Tetragonal NbZrC2 from first principles

This crystal was built from HfZrC2 (P4/nmm; itself made from HfC by substitution) by replacing Hf by Nb.

How was it computed?
Structure relaxed by PBEsol in the program VASP. Relaxed separately: the machine-learned potential SevenNet-l3i5.

Computing times, on virtual CPUs of a shared server
Method | k-points | One run
PBEsol (VASP) | 11×11×4 | 2.5 min on 1 CPU
r2SCAN (VASP) | 11×11×4 | 6.6 min on 1 CPU
SevenNet-l3i5 | n/a | under 1 s on 1 CPU
One run is the wall time to compute the 8-atom cell from scratch, at fixed geometry with those k-points, plus any analysis of its bands, orbitals and charges, which differs between methods.

The density of states is a broadened average over interpolated bands, and can be 20% or more from the value at the Fermi level itself. The formation energy's elemental references include diamond-cubic C.

Where are the atoms?
Tetragonal, P4/nmm (No. 129, origin choice 1), with a = 3.226 Å, c = 9.093 Å
C 2c (1/2, 0, 0.380), 2c (0, 1/2, 0.133)
Zr 2c (1/2, 0, 0.128)
Nb 2c (0, 1/2, 0.377)

What is known of its stability?
At 0 K, SevenNet-l3i5 finds no imaginary vibration in a supercell of 32 atoms.

What does the calculation predict?
Property | PBEsol | SevenNet-l3i5
Formation energy (eV/atom) | −0.775 | −0.697
Volume per atom (Å³) | 11.83 | 12.33
Bulk modulus (GPa) | n/a | 247
Density of states at E_F (states/eV per atom) | 0.33 | n/a

It has no band gap in PBEsol, and the states at the Fermi level are mainly Nb d and Zr d. With 14×14×5 k-points in place of 11×11×4, PBEsol gives a density of states at E_F of 0.30 states/eV per atom.

What has been measured?
A sample of this composition has been made, with a cell that fits Fm-3m (Demirskyi et al., 2019).